Relaxed structures: BiO2

Hydrostatic pressure was applied to BiO2. The atoms and the lattice relaxed at each pressure.

BiO2 (P42/mnm), unstable to distortion according to a learned potential, relaxed in LDA (VASP):
{"group": "P4_2/mnm", "cell": {"a": 5.079, "c": 3.52}, "sites": [["Bi", "2b", 0, 0, 0.5], ["O", "4f", 0.1923, 0.1923, 0]]}

BiO2 (P42/mnm), unstable to distortion according to a learned potential, relaxed in LAK (VASP):
{"group": "P4_2/mnm", "cell": {"a": 5.148, "c": 3.589}, "sites": [["Bi", "2b", 0, 0, 0.5], ["O", "4f", 0.1915, 0.1915, 0]]}

BiO2 (P42/mnm), at 2 GPa, relaxed in r2SCAN (VASP):
{"group": "P4_2/mnm", "cell": {"a": 5.081, "c": 3.531}, "sites": [["Bi", "2b", 0, 0, 0.5], ["O", "4f", 0.1924, 0.1924, 0]]}

BiO2 (P42/mnm), at 2 GPa, relaxed in PBEsol (Quantum ESPRESSO):
{"group": "P4_2/mnm", "cell": {"a": 5.08, "c": 3.528}, "sites": [["Bi", "2b", 0, 0, 0.5], ["O", "4f", 0.1924, 0.1924, 0]]}

BiO2 (P42/mnm), at 2 GPa, relaxed in LDA (VASP):
{"group": "P4_2/mnm", "cell": {"a": 5.05, "c": 3.513}, "sites": [["Bi", "2b", 0, 0, 0.5], ["O", "4f", 0.1923, 0.1923, 0]]}

BiO2 (P42/mnm), at 2 GPa, relaxed in LAK (VASP):
{"group": "P4_2/mnm", "cell": {"a": 5.115, "c": 3.58}, "sites": [["Bi", "2b", 0, 0, 0.5], ["O", "4f", 0.1916, 0.1916, 0]]}

BiO2 (P42/mnm), at 4 GPa, relaxed in r2SCAN (VASP):
{"group": "P4_2/mnm", "cell": {"a": 5.052, "c": 3.524}, "sites": [["Bi", "2b", 0, 0, 0.5], ["O", "4f", 0.1924, 0.1924, 0]]}

BiO2 (P42/mnm), at 4 GPa, relaxed in PBEsol (Quantum ESPRESSO):
{"group": "P4_2/mnm", "cell": {"a": 5.05, "c": 3.521}, "sites": [["Bi", "2b", 0, 0, 0.5], ["O", "4f", 0.1923, 0.1923, 0]]}

BiO2 (P42/mnm), at 4 GPa, relaxed in LDA (VASP):
{"group": "P4_2/mnm", "cell": {"a": 5.023, "c": 3.508}, "sites": [["Bi", "2b", 0, 0, 0.5], ["O", "4f", 0.1922, 0.1922, 0]]}

BiO2 (P42/mnm), at 4 GPa, relaxed in LAK (VASP):
{"group": "P4_2/mnm", "cell": {"a": 5.083, "c": 3.572}, "sites": [["Bi", "2b", 0, 0, 0.5], ["O", "4f", 0.1916, 0.1916, 0]]}

BiO2 (P42/mnm), at 8 GPa, relaxed in r2SCAN (VASP):
{"group": "P4_2/mnm", "cell": {"a": 4.998, "c": 3.512}, "sites": [["Bi", "2b", 0, 0, 0.5], ["O", "4f", 0.1922, 0.1922, 0]]}

BiO2 (P42/mnm), at 8 GPa, relaxed in PBEsol (Quantum ESPRESSO):
{"group": "P4_2/mnm", "cell": {"a": 4.994, "c": 3.51}, "sites": [["Bi", "2b", 0, 0, 0.5], ["O", "4f", 0.1921, 0.1921, 0]]}

BiO2 (P42/mnm), at 8 GPa, relaxed in LDA (VASP):
{"group": "P4_2/mnm", "cell": {"a": 4.972, "c": 3.499}, "sites": [["Bi", "2b", 0, 0, 0.5], ["O", "4f", 0.1918, 0.1918, 0]]}

BiO2 (P42/mnm), at 8 GPa, relaxed in LAK (VASP):
{"group": "P4_2/mnm", "cell": {"a": 5.029, "c": 3.557}, "sites": [["Bi", "2b", 0, 0, 0.5], ["O", "4f", 0.1915, 0.1915, 0]]}
